Relaxed structures: Ga6AlP6As

In Ga6AlP6As, one Ga atom in 18 (site 3 of 6) was replaced by Si, In or Hg. All runs used one cell of 42 atoms, in which the atoms and the lattice relaxed.

Si substituting for Ga (site 3 of 6) in Ga6AlP6As (R3m), 1 in 18, relaxed in r2SCAN:
42
Lattice="-5.8176 -3.3524 0.0041 -5.8231 3.362 0.0082 1.9645 -1.1342 -22.1059" pbc="T T T"
Ga -5.804 -1.124 -22.094
Ga -1.923 -1.126 -22.098
P -7.742 -0.005 -21.319
P -3.861 -0.007 -21.323
P 0.02 -0.011 -21.325
Ga -7.741 -0.006 -18.962
Ga -3.86 -0.008 -18.967
Ga 0.021 -0.012 -18.966
P -3.854 -2.246 -18.184
P -5.799 1.109 -18.18
P -1.92 1.108 -18.185
Ga -3.859 -2.242 -15.826
Ga -5.806 1.11 -15.822
Ga -1.928 1.113 -15.826
P -5.801 -1.134 -15.037
P -1.913 -1.123 -15.041
P -3.872 2.235 -15.039
Ga -5.805 -1.119 -12.693
Ga -1.927 -1.128 -12.697
Ga -3.861 2.229 -12.694
As -7.742 -0.003 -11.828
As -3.863 -0.008 -11.832
As 0.019 -0.011 -11.765
Ga -7.747 0 -9.4
Ga -3.868 -0.005 -9.404
Si 0.012 -0.007 -9.368
P -3.927 -2.28 -8.646
P -1.867 1.078 -8.648
P -5.807 1.189 -8.642
Ga -3.9 -2.249 -6.264
Ga -5.82 1.149 -6.26
Ga -1.919 1.108 -6.264
P -5.815 -1.101 -5.509
P -1.948 -1.128 -5.513
P -3.865 2.232 -5.507
Al -5.818 -1.11 -3.13
Al -1.942 -1.121 -3.134
Al -3.877 2.239 -3.129
P -7.757 0.004 -2.358
P -3.877 0.001 -2.362
P 0.003 -0.002 -2.378
Ga -0.008 0.004 -0.004

Si substituting for Ga (site 3 of 6) in Ga6AlP6As (R3m), 1 in 18, relaxed in PBEsol:
42
Lattice="-5.8092 -3.3478 0.0056 -5.8145 3.357 0.0111 1.9699 -1.1373 -22.0594" pbc="T T T"
Ga -5.787 -1.127 -22.042
Ga -1.912 -1.129 -22.048
P -7.724 -0.01 -21.273
P -3.848 -0.011 -21.278
P 0.028 -0.016 -21.28
Ga -7.722 -0.011 -18.921
Ga -3.847 -0.012 -18.927
Ga 0.029 -0.017 -18.926
P -3.84 -2.247 -18.147
P -5.783 1.102 -18.142
P -1.909 1.102 -18.148
Ga -3.845 -2.242 -15.793
Ga -5.79 1.103 -15.788
Ga -1.919 1.108 -15.794
P -5.785 -1.138 -15.007
P -1.902 -1.126 -15.013
P -3.859 2.228 -15.01
Ga -5.79 -1.121 -12.667
Ga -1.919 -1.13 -12.673
Ga -3.849 2.222 -12.669
As -7.725 -0.007 -11.798
As -3.851 -0.011 -11.803
As 0.026 -0.015 -11.743
Ga -7.734 -0.003 -9.372
Ga -3.859 -0.006 -9.377
Si 0.014 -0.008 -9.352
P -3.917 -2.277 -8.622
P -1.862 1.075 -8.622
P -5.796 1.183 -8.616
Ga -3.894 -2.246 -6.243
Ga -5.811 1.148 -6.237
Ga -1.915 1.105 -6.242
P -5.806 -1.098 -5.497
P -1.946 -1.128 -5.503
P -3.858 2.227 -5.495
Al -5.81 -1.108 -3.121
Al -1.94 -1.12 -3.127
Al -3.871 2.235 -3.12
P -3.871 0.001 -2.352
P 0.003 -0.002 -2.373
P -7.746 0.004 -2.347
Ga -0.009 0.005 -0.004

In substituting for Ga (site 3 of 6) in Ga6AlP6As (R3m), 1 in 18, relaxed in r2SCAN:
42
Lattice="-5.8413 -3.3724 0.0001 -5.8413 3.3725 0.0001 1.9475 -1.1244 -22.2567" pbc="T T T"
Ga -5.841 -1.124 -22.245
Ga -1.947 -1.125 -22.245
Ga -3.893 2.248 -22.236
P -7.787 0 -21.467
P -3.894 -0.002 -21.467
P -0.001 0 -21.472
Ga -7.787 0 -19.103
Ga -3.894 -0.001 -19.103
Ga -0.001 0 -19.111
P -3.897 -2.251 -18.335
P -5.84 1.128 -18.335
P -1.944 1.123 -18.335
Ga -3.898 -2.251 -15.972
Ga -5.841 1.129 -15.972
Ga -1.943 1.122 -15.972
P -5.841 -1.113 -15.2
P -1.957 -1.13 -15.2
P -3.884 2.243 -15.2
Ga -5.841 -1.098 -12.842
Ga -1.969 -1.137 -12.842
Ga -3.871 2.235 -12.842
As 0 0 -12.074
As -7.788 0 -11.923
As -3.894 0 -11.923
Ga -7.788 0 -9.455
Ga -3.894 0 -9.455
In 0 0 -9.486
P -3.792 -2.19 -8.632
P -5.841 1.007 -8.632
P -2.049 1.183 -8.632
Ga -3.876 -2.238 -6.275
Ga -5.841 1.103 -6.275
Ga -1.965 1.135 -6.275
P -5.841 -1.139 -5.496
P -1.935 -1.117 -5.496
P -3.906 2.255 -5.496
Al -5.842 -1.13 -3.126
Al -1.942 -1.121 -3.126
Al -3.899 2.251 -3.126
P -7.788 0 -2.36
P -3.895 0 -2.36
P 0 0 -2.345

In substituting for Ga (site 3 of 6) in Ga6AlP6As (R3m), 1 in 18, relaxed in PBEsol:
42
Lattice="-5.8281 -3.3648 0.0001 -5.8282 3.3649 0.0002 1.9433 -1.122 -22.207" pbc="T T T"
Ga -5.827 -1.121 -22.193
Ga -1.943 -1.122 -22.194
Ga -3.884 2.242 -22.183
P -7.769 0 -21.418
P -3.885 -0.002 -21.418
P -0.001 0 -21.424
Ga -7.769 0 -19.06
Ga -3.885 -0.002 -19.06
Ga 0 0 -19.069
P -3.888 -2.246 -18.295
P -5.827 1.125 -18.295
P -1.94 1.12 -18.295
Ga -3.89 -2.246 -15.937
Ga -5.828 1.127 -15.937
Ga -1.938 1.119 -15.937
P -5.828 -1.11 -15.169
P -1.952 -1.127 -15.169
P -3.875 2.237 -15.168
Ga -5.828 -1.095 -12.817
Ga -1.966 -1.135 -12.817
Ga -3.861 2.229 -12.816
As 0 0 -12.046
As -7.77 0 -11.894
As -3.885 0 -11.894
In 0 0 -9.463
Ga -7.771 0 -9.433
Ga -3.885 0 -9.433
P -3.786 -2.186 -8.612
P -5.828 1.007 -8.612
P -2.042 1.179 -8.612
Ga -3.868 -2.233 -6.26
Ga -5.828 1.101 -6.259
Ga -1.96 1.132 -6.26
P -5.828 -1.136 -5.486
P -1.93 -1.114 -5.486
P -3.898 2.25 -5.486
Al -5.829 -1.128 -3.119
Al -1.938 -1.118 -3.119
Al -3.891 2.246 -3.119
P -7.771 0.001 -2.352
P -3.886 0 -2.352
P 0 0 -2.336

Hg substituting for Ga (site 3 of 6) in Ga6AlP6As (R3m), 1 in 18, relaxed in r2SCAN:
42
Lattice="-5.8345 -3.3682 -0.0005 -5.8348 3.3687 -0.001 1.9422 -1.1213 -22.256" pbc="T T T"
Ga -5.837 -1.12 -22.252
Ga -1.948 -1.122 -22.251
Ga -3.892 2.247 -22.24
P -7.78 0.003 -21.471
P -3.892 0 -21.471
P -0.004 0.002 -21.475
Ga -7.781 0.002 -19.108
Ga -3.892 0 -19.108
Ga -0.003 0.002 -19.115
P -3.895 -2.247 -18.34
P -5.836 1.128 -18.34
P -1.945 1.123 -18.34
Ga -3.898 -2.248 -15.974
Ga -5.837 1.131 -15.974
Ga -1.942 1.121 -15.974
P -5.837 -1.11 -15.206
P -1.957 -1.127 -15.205
P -3.882 2.242 -15.205
Ga -5.837 -1.118 -12.842
Ga -1.95 -1.123 -12.842
Ga -3.888 2.245 -12.841
As -0.002 0.001 -12.017
As -7.781 0.002 -11.919
As -3.892 0.001 -11.919
Ga -7.781 0.001 -9.444
Ga -3.891 0.001 -9.443
Hg -0.001 0.001 -9.417
P -3.79 -2.186 -8.633
P -5.836 1.007 -8.634
P -2.048 1.182 -8.634
Ga -3.867 -2.232 -6.289
Ga -5.835 1.097 -6.29
Ga -1.968 1.136 -6.29
P -5.835 -1.142 -5.5
P -1.928 -1.113 -5.499
P -3.907 2.256 -5.5
Al -5.835 -1.13 -3.135
Al -1.939 -1.119 -3.134
Al -3.896 2.249 -3.135
P -7.78 0.001 -2.365
P -3.89 0 -2.364
P 0 0 -2.345

Hg substituting for Ga (site 3 of 6) in Ga6AlP6As (R3m), 1 in 18, relaxed in PBEsol:
42
Lattice="-5.8216 -3.3608 -0.0007 -5.8219 3.3613 -0.0013 1.9368 -1.1182 -22.1948" pbc="T T T"
Ga -5.825 -1.117 -22.191
Ga -1.945 -1.119 -22.19
Ga -3.884 2.242 -22.177
P -7.764 0.003 -21.413
P -3.884 0 -21.413
P -0.005 0.003 -21.417
Ga -7.764 0.003 -19.056
Ga -3.884 0.001 -19.055
Ga -0.004 0.003 -19.062
P -3.887 -2.241 -18.291
P -5.824 1.126 -18.291
P -1.942 1.121 -18.291
Ga -3.89 -2.242 -15.93
Ga -5.825 1.129 -15.931
Ga -1.939 1.119 -15.93
P -5.825 -1.107 -15.166
P -1.954 -1.124 -15.165
P -3.875 2.237 -15.165
Ga -5.824 -1.116 -12.808
Ga -1.945 -1.12 -12.807
Ga -3.882 2.241 -12.806
As -0.003 0.002 -11.966
As -7.765 0.002 -11.883
As -3.884 0.001 -11.882
Ga -7.764 0.002 -9.412
Ga -3.883 0.001 -9.411
Hg -0.002 0.001 -9.38
P -3.789 -2.186 -8.614
P -5.824 1.014 -8.615
P -2.036 1.176 -8.615
Ga -3.858 -2.227 -6.274
Ga -5.822 1.094 -6.275
Ga -1.964 1.134 -6.275
P -5.822 -1.141 -5.491
P -1.923 -1.11 -5.49
P -3.899 2.251 -5.491
Al -5.822 -1.128 -3.129
Al -1.934 -1.116 -3.128
Al -3.888 2.245 -3.129
P -7.763 0.001 -2.359
P -3.882 0 -2.358
P 0 0 -2.337
